Triclinic SnHfSi2O8 from first principles

This crystal was modelled from SnGe3O8 (C2/m; itself made from GeO2 by substitution) by replacing Ge by Si, then replacing 33.3% of the Si by Hf in an ordered pattern.

Method
We optimised the atoms and lattice with plane-wave PBE in Quantum ESPRESSO, keeping the symmetry. We then ran the hybrid HSE06 (VASP) on the result. For comparison we relaxed it with the machine-learned potential SevenNet-l3i5.

Computing times, on virtual CPUs of a shared server
Method | k-points | One run
PBE (Quantum ESPRESSO) | 5×5×5 | 2.8 min on 6 CPUs
TASK (GPAW) | 5×5×5 | not given
HSE06 (VASP) | 3×3×3 | not given
SevenNet-l3i5 | n/a | 1 s on 1 CPU
One run is the wall time to compute the 12-atom cell from scratch, at fixed geometry with those k-points, plus any analysis of its bands, orbitals and charges, which differs between methods.

Properties
Method | Band gap (eV) | Formation energy (eV/atom) | Volume per atom (Å³) | Bulk modulus (GPa)
PBE | 2.58 | −2.436 | 10.13 | n/a
HSE06 | 4.42 | n/a | n/a | n/a
SevenNet-l3i5 | n/a | −2.484 | 10.15 | 208

In PBE the gap is direct; the valence edge is mainly O p; the conduction edge is mainly Sn s and O s.

Stability
At 0 K, SevenNet-l3i5 finds no imaginary vibration at the zone centre. Its PBE energy of mixing from SnSi3O8 and SnHf3O8 in the C2/m structure is +46 meV/atom.

Structure
data_SnHfSi2O8
_symmetry_space_group_name_H-M 'P-1'
_symmetry_Int_Tables_number 2
_cell_length_a 4.588
_cell_length_b 5.331
_cell_length_c 5.341
_cell_angle_alpha 68.59
_cell_angle_beta 89.66
_cell_angle_gamma 89.34
loop_
_atom_site_label
_atom_site_fract_x
_atom_site_fract_y
_atom_site_fract_z
O1 0.3394 0.3197 0.3827
O2 0.1564 0.32 0.8859
O3 0.7133 0.1256 0.185
O4 0.2181 0.869 0.317
Hf1 0.5 0.5 0
Si1 0 0 0
Si2 0.5 0 0.5
Sn1 0 0.5 0.5

Hf has 6 O at 2.05 to 2.11 Å; Si has 6 O at 1.74 to 1.91 Å; Sn has 6 O at 2.03 to 2.11 Å.